Relaxed structures: Hf2Nb3MoN6

In Hf2Nb3MoN6, every Mo atom was replaced by Al, Ru or W. Each began in the structure of Hf2Nb3MoN6, and the atoms and the lattice relaxed within its symmetry.

Hf2Nb3MoN6 (Amm2), relaxed in PBEsol:
{"group": "Amm2", "cell": {"a": 5.51, "b": 2.991, "c": 15.487}, "sites": [["Hf", "2a", 0, 0, 0.1092], ["Hf", "2a", 0, 0, 0.7801], ["Mo", "2b", 0.5, 0, 0.5552], ["N", "4c", 0.2572, 0, 0.3347], ["N", "4c", 0.2586, 0, 0.0001], ["N", "4c", 0.2595, 0, 0.6647], ["Nb", "2a", 0, 0, 0.445], ["Nb", "2b", 0.5, 0, 0.2206], ["Nb", "2b", 0.5, 0, 0.8908]]}

Hf2Nb3MoN6 (Amm2), relaxed in HSE06:
{"group": "Amm2", "cell": {"a": 5.542, "b": 2.989, "c": 15.484}, "sites": [["Hf", "2a", 0, 0, 0.1086], ["Hf", "2a", 0, 0, 0.7811], ["Mo", "2b", 0.5, 0, 0.5549], ["N", "4c", 0.2589, 0, 0.3347], ["N", "4c", 0.2608, 0, 0.6646], ["N", "4c", 0.2613, 0, 0.0001], ["Nb", "2a", 0, 0, 0.4454], ["Nb", "2b", 0.5, 0, 0.2203], ["Nb", "2b", 0.5, 0, 0.8907]]}

Hf2Nb3AlN6 (Amm2), relaxed in PBEsol:
{"group": "Amm2", "cell": {"a": 5.381, "b": 2.989, "c": 15.737}, "sites": [["Al", "2b", 0.5, 0, 0.554], ["Hf", "2a", 0, 0, 0.1086], ["Hf", "2a", 0, 0, 0.7789], ["N", "4c", 0.2541, 0, 0.3343], ["N", "4c", 0.2603, 0, 0.0018], ["N", "4c", 0.2614, 0, 0.6638], ["Nb", "2a", 0, 0, 0.4446], ["Nb", "2b", 0.5, 0, 0.2238], ["Nb", "2b", 0.5, 0, 0.8902]]}

Hf2Nb3AlN6 (Amm2), relaxed in HSE06:
{"group": "Amm2", "cell": {"a": 5.39, "b": 2.99, "c": 15.771}, "sites": [["Al", "2b", 0.5, 0, 0.5532], ["Hf", "2a", 0, 0, 0.1079], ["Hf", "2a", 0, 0, 0.7797], ["N", "4c", 0.2544, 0, 0.3342], ["N", "4c", 0.2625, 0, 0.002], ["N", "4c", 0.2631, 0, 0.6639], ["Nb", "2a", 0, 0, 0.4453], ["Nb", "2b", 0.5, 0, 0.2239], ["Nb", "2b", 0.5, 0, 0.89]]}

Hf2Nb3RuN6 (Amm2), unstable to distortion according to a learned potential, relaxed in PBEsol:
{"group": "Amm2", "cell": {"a": 5.419, "b": 3.016, "c": 15.891}, "sites": [["Hf", "2a", 0, 0, 0.1033], ["Hf", "2a", 0, 0, 0.7775], ["N", "4c", 0.239, 0, 0.9902], ["N", "4c", 0.2495, 0, 0.6695], ["N", "4c", 0.2565, 0, 0.3319], ["Nb", "2a", 0, 0, 0.4395], ["Nb", "2b", 0.5, 0, 0.2251], ["Nb", "2b", 0.5, 0, 0.8953], ["Ru", "2b", 0.5, 0, 0.5759]]}

Hf2Nb3RuN6 (Amm2), unstable to distortion according to a learned potential, relaxed in HSE06:
{"group": "Amm2", "cell": {"a": 5.431, "b": 3.02, "c": 15.993}, "sites": [["Hf", "2a", 0, 0, 0.1006], ["Hf", "2a", 0, 0, 0.7775], ["N", "4c", 0.2391, 0, 0.9887], ["N", "4c", 0.2486, 0, 0.6715], ["N", "4c", 0.2563, 0, 0.3313], ["Nb", "2a", 0, 0, 0.4386], ["Nb", "2b", 0.5, 0, 0.2257], ["Nb", "2b", 0.5, 0, 0.8957], ["Ru", "2b", 0.5, 0, 0.5788]]}

Hf2Nb3WN6 (Amm2), relaxed in PBEsol:
{"group": "Amm2", "cell": {"a": 5.533, "b": 2.984, "c": 15.475}, "sites": [["Hf", "2a", 0, 0, 0.1094], ["Hf", "2a", 0, 0, 0.7798], ["N", "4c", 0.2568, 0, 0.3348], ["N", "4c", 0.261, 0, 0.6638], ["N", "4c", 0.262, 0, 0.0012], ["Nb", "2a", 0, 0, 0.4448], ["Nb", "2b", 0.5, 0, 0.221], ["Nb", "2b", 0.5, 0, 0.8899], ["W", "2b", 0.5, 0, 0.5556]]}

Hf2Nb3WN6 (Amm2), relaxed in HSE06:
{"group": "Amm2", "cell": {"a": 5.569, "b": 2.984, "c": 15.468}, "sites": [["Hf", "2a", 0, 0, 0.109], ["Hf", "2a", 0, 0, 0.781], ["N", "4c", 0.2586, 0, 0.3348], ["N", "4c", 0.2623, 0, 0.6636], ["N", "4c", 0.2643, 0, 0.0011], ["Nb", "2a", 0, 0, 0.4454], ["Nb", "2b", 0.5, 0, 0.2206], ["Nb", "2b", 0.5, 0, 0.8897], ["W", "2b", 0.5, 0, 0.5553]]}
